AuSbO2 (R-3m)

The starting structure is that of FeO (R-3m), with Fe replaced by equal parts of Au and Sb in one ordered arrangement.

How was it computed?
PBEsol: plane-wave DFT (VASP), gave the structure
MACE-MPA-0: machine-learned potential, relaxed for itself

Computing times, on virtual CPUs of a shared server
Method | k-points | One run
PBEsol (VASP) | 11×11×11 | 95 s on 1 CPU
r2SCAN (VASP) | 11×11×11 | 3.2 min on 2 CPUs
MACE-MPA-0 | n/a | under 1 s on 1 CPU
One run is the wall time to compute the 4-atom cell from scratch, at fixed geometry with those k-points, plus any analysis of its bands, orbitals and charges, which differs between methods.

A machine-learned potential finds that this structure, once disturbed, distorts and gains at least 135 meV per atom. The density of states is a broadened average over interpolated bands, and can be 20% or more from the value at the Fermi level itself. The orbitals' densities at the program's own Fermi level add up to more than the PBEsol density of states. Two such values in three are over 10% too low, and some by half.

What does the calculation predict?
Property | Method and value
Formation energy (eV/atom) | PBEsol gives −0.631, MACE-MPA-0 gives −0.739
Volume per atom (Å³) | PBEsol gives 17.02, MACE-MPA-0 gives 17.68
Bulk modulus (GPa) | MACE-MPA-0 gives 74
Density of states at E_F (states/eV per atom) | PBEsol gives 0.08

It has no band gap in PBEsol.

What is known of its stability?
At 0 K, MACE-MPA-0 finds it unstable, with imaginary vibration at the zone centre (down to 104i cm⁻¹).

Where are the atoms?
The crystal is trigonal (R-3m). Its primitive cell in extended XYZ format, in Å:
4
Lattice="2.9469 -1.8 1.0175 2.9469 1.8 1.0175 -0.0152 0 6.4121" pbc="T T T"
O 0.64 0 4.516
O 5.239 0 3.932
Sb 2.939 0 4.224
Au 0 0 0